Relaxed structures: SnSi7C2

One point defect at a time was put into SnSi7C2: C vacancy (next to 2 Si); Si vacancy (site 2 of 7); Li interstitial. The perfect cell has 30 atoms. Its lattice was held, and the atoms relaxed.

SnSi7C2 (Cm), relaxed in r2SCAN+SOC:
{"group": "Cm", "cell": {"a": 11.987, "b": 3.623, "c": 8.912, "beta": 118.61}, "sites": [["C", "2a", 0.3096, 0.5, 0.4662], ["C", "2a", 0.4868, 0.5, 0.2585], ["Si", "2a", 0.0926, 0.5, 0.6211], ["Si", "2a", 0.106, 0.5, 0.8881], ["Si", "2a", 0.2075, 0, 0.0518], ["Si", "2a", 0.3051, 0.5, 0.6775], ["Si", "2a", 0.404, 0, 0.8566], ["Si", "2a", 0.4206, 0, 0.1345], ["Si", "2a", 0.472, 0.5, 0.4666], ["Sn", "2a", 0.1958, 0, 0.3291]]}

A neutral C vacancy (next to 2 Si) in SnSi7C2 (Cm), 30-atom cell, relaxed in r2SCAN (doubtful: the result may have an error that comes from the set-up or the analysis):
29
Lattice="-5.9953 -5.4375 -0.0353 -5.9953 5.4375 -0.0353 4.3151 0 -7.7918" pbc="T T T"
Si 0.627 -1.812 -7.455
Si -5.448 -0.019 -7.346
Si 0.548 1.831 -7.31
Si -3.196 -3.621 -6.819
Si -3.196 -0.004 -6.819
Si -3.198 3.625 -6.761
C -2.846 -1.812 -5.893
C 3.013 -0.001 -5.792
C -2.982 1.813 -5.828
Sn -0.682 -1.812 -5.296
Sn -6.777 -0.053 -5.089
Sn -0.781 1.866 -5.054
Si -3.863 -1.812 -4.28
C 0.018 -0.041 -4.151
Si 1.944 0.002 -4.174
Si -4.051 1.81 -4.209
C -5.978 1.854 -4.186
Si -3.25 -3.636 -2.976
Si -3.25 0.011 -2.976
Si -3.328 3.625 -2.962
Si -7.015 -1.812 -2.846
Si -6.933 1.825 -2.552
Si -0.938 -0.013 -2.516
Si -6.536 -3.57 -1.235
Si -6.536 -0.055 -1.235
Si -6.532 3.625 -1.117
Si -4.258 -3.647 -0.886
Si -4.258 0.022 -0.886
Si -4.25 3.625 -0.845

A neutral C vacancy (next to 2 Si) in SnSi7C2 (Cm), 30-atom cell, relaxed in PBEsol (doubtful: the result may have an error that comes from the set-up or the analysis):
29
Lattice="-5.9767 -5.4105 -0.0356 -5.9767 5.4105 -0.0356 4.3012 0 -7.7806" pbc="T T T"
Si 0.631 -1.803 -7.447
Si -5.424 -0.009 -7.325
Si 0.552 1.813 -7.29
Si -3.17 -3.608 -6.788
Si -3.17 0.001 -6.788
Si -3.177 3.607 -6.729
C -2.833 -1.803 -5.89
C 3.011 -0.004 -5.781
C -2.966 1.808 -5.817
Sn -0.686 -1.803 -5.291
Sn -6.744 -0.07 -5.072
Sn -0.768 1.874 -5.036
Si -3.959 -1.803 -4.337
Si 1.94 0.006 -4.173
C -5.954 1.844 -4.182
Si -4.037 1.798 -4.208
C 0.023 -0.041 -4.146
Si -3.245 -3.588 -2.994
Si -3.245 -0.019 -2.994
Si -3.308 3.607 -2.953
Si -6.978 -1.803 -2.837
Si -6.916 1.822 -2.553
Si -0.939 -0.018 -2.518
Si -6.531 -3.553 -1.223
Si -6.531 -0.054 -1.223
Si -6.511 3.607 -1.098
Si -4.244 -3.632 -0.902
Si -4.244 0.025 -0.902
Si -4.224 3.607 -0.839

A neutral Si vacancy (site 2 of 7) in SnSi7C2 (Cm), 30-atom cell, relaxed in r2SCAN:
29
Lattice="-5.9953 -5.4375 -0.0353 -5.9953 5.4375 -0.0353 4.3151 0 -7.7918" pbc="T T T"
Si -5.476 0.088 -7.469
Si 0.815 1.812 -7.525
Si 0.519 -1.901 -7.434
Si -2.931 -3.625 -6.841
Si -3.226 0.021 -6.806
Si -3.226 3.604 -6.806
C -2.937 -1.792 -5.804
C 3.058 -0.021 -5.769
C -2.923 1.812 -5.838
Sn -0.644 1.812 -5.372
Sn -6.739 -0.039 -5.254
Sn -0.744 -1.773 -5.219
C -5.923 -1.854 -4.227
Si -3.985 -1.841 -4.185
C 0.072 0.041 -4.191
C -6.053 1.812 -4.163
Si -4.053 1.812 -4.184
Si 2.011 0.029 -4.149
Si -3.214 0.014 -2.985
Si -3.214 3.611 -2.985
Si -3.445 -3.625 -2.791
Si -6.871 -2.065 -2.611
Si -0.875 0.252 -2.576
Si -7.032 1.812 -2.495
Si -6.494 -0.115 -1.167
Si -6.494 3.74 -1.167
Si -4.2 -0.026 -0.9
Si -4.2 3.651 -0.9
Si -4.948 -3.625 -0.748

A neutral Si vacancy (site 2 of 7) in SnSi7C2 (Cm), 30-atom cell, relaxed in PBEsol:
29
Lattice="-5.9767 -5.4105 -0.0356 -5.9767 5.4105 -0.0356 4.3012 0 -7.7806" pbc="T T T"
Si -5.508 0.261 -7.553
Si 0.469 -2.065 -7.518
Si 0.785 1.803 -7.452
Si -2.947 -3.607 -6.85
Si -3.238 0.064 -6.79
Si -3.238 3.543 -6.79
C -2.935 -1.755 -5.821
C 3.042 -0.049 -5.786
C -2.915 1.803 -5.8
Sn -0.726 -1.775 -5.254
Sn -6.703 -0.029 -5.29
Sn -0.65 1.803 -5.292
C -5.869 -1.809 -4.201
Si -3.939 -1.821 -4.192
C 0.107 0.006 -4.165
Si 2.038 0.018 -4.156
C -6.008 1.803 -4.165
Si -4.023 1.803 -4.161
Si -3.131 0.024 -2.936
Si -3.131 3.583 -2.936
Si -3.437 -3.607 -2.766
Si -6.749 -1.936 -2.53
Si -0.772 0.133 -2.495
Si -7.011 1.803 -2.525
Si -6.454 -0.024 -1.134
Si -6.454 3.631 -1.134
Si -5.373 -3.607 -0.958
Si -4.16 -0.057 -0.871
Si -4.16 3.664 -0.871

A neutral Li interstitial in SnSi7C2 (Cm), 30-atom cell, relaxed in r2SCAN:
31
Lattice="-5.9953 -5.4375 -0.0353 -5.9953 5.4375 -0.0353 4.3151 0 -7.7918" pbc="T T T"
Si -5.407 0 -7.469
Si 0.599 -1.842 -7.409
Si 0.599 1.842 -7.409
Si -3.221 0 -6.764
Si -3.182 -3.471 -6.725
Si -3.182 3.471 -6.725
C -2.953 -1.737 -5.803
C 3.022 0 -5.828
C -2.953 1.737 -5.803
Sn -6.772 0 -5.331
Sn -0.744 -1.814 -5.246
Sn -0.744 1.814 -5.246
C -5.977 -1.794 -4.227
Si -4.037 -1.788 -4.187
C 0.027 0 -4.174
Si 1.971 0 -4.196
C -5.977 1.794 -4.227
Si -4.037 1.788 -4.187
Si -3.255 -3.626 -3.024
Si -3.255 3.626 -3.024
Si -3.249 0 -2.949
Si -6.952 -1.798 -2.595
Si -6.952 1.798 -2.595
Si -0.923 0 -2.53
Si -6.508 -3.565 -1.165
Si -6.581 0 -1.159
Si -6.508 3.565 -1.165
Si -4.223 -3.629 -0.932
Si -4.303 0 -0.883
Si -4.223 3.629 -0.932
Li -1.941 0 -0.19

A neutral Li interstitial in SnSi7C2 (Cm), 30-atom cell, relaxed in PBEsol:
31
Lattice="-5.9767 -5.4105 -0.0356 -5.9767 5.4105 -0.0356 4.3012 0 -7.7806" pbc="T T T"
Si 0.595 -1.83 -7.393
Si -5.39 0 -7.45
Si 0.595 1.83 -7.393
Si -3.168 -3.47 -6.7
Si -3.206 0 -6.738
Si -3.168 3.47 -6.7
C -2.941 -1.734 -5.795
C 3.01 0 -5.834
C -2.941 1.734 -5.795
Sn -6.759 0 -5.318
Sn -0.749 -1.805 -5.232
Sn -0.749 1.805 -5.232
C -5.959 -1.783 -4.226
Si -4.028 -1.776 -4.189
C 0.027 0 -4.173
Si 1.96 0 -4.206
C -5.959 1.783 -4.226
Si -4.028 1.776 -4.189
Si -3.237 -3.608 -3.032
Si -3.237 3.608 -3.032
Si -3.227 0 -2.945
Si -6.926 -1.792 -2.593
Si -6.926 1.792 -2.593
Si -0.906 0 -2.521
Si -6.586 0 -1.151
Si -6.488 -3.545 -1.149
Si -6.488 3.545 -1.149
Si -4.199 -3.612 -0.939
Si -4.305 0 -0.89
Si -4.199 3.612 -0.939
Li -1.952 0 -0.211

A neutral Li interstitial in SnSi7C2 (Cm), 30-atom cell, relaxed in r2SCAN+SOC:
31
Lattice="-5.9935 -5.4342 -0.0354 -5.9935 5.4342 -0.0354 4.3137 0 -7.799" pbc="T T T"
Si -5.407 0 -7.476
Si 0.598 -1.841 -7.415
Si 0.598 1.841 -7.415
Si -3.22 0 -6.771
Si -3.182 -3.469 -6.732
Si -3.182 3.469 -6.732
C -2.952 -1.737 -5.808
C 3.021 0 -5.833
C -2.952 1.737 -5.808
Sn -0.744 -1.812 -5.251
Sn -6.769 0 -5.336
Sn -0.744 1.812 -5.251
C -5.976 -1.793 -4.231
Si -4.035 -1.787 -4.191
C 0.027 0 -4.178
Si 1.97 0 -4.2
C -5.976 1.793 -4.231
Si -4.035 1.787 -4.191
Si -3.254 -3.624 -3.026
Si -3.249 0 -2.952
Si -3.254 3.624 -3.026
Si -6.949 -1.797 -2.598
Si -6.949 1.797 -2.598
Si -0.923 0 -2.533
Si -6.506 -3.563 -1.166
Si -6.579 0 -1.16
Si -6.506 3.563 -1.166
Si -4.221 -3.627 -0.933
Si -4.301 0 -0.885
Si -4.221 3.627 -0.933
Li -1.941 0 -0.191
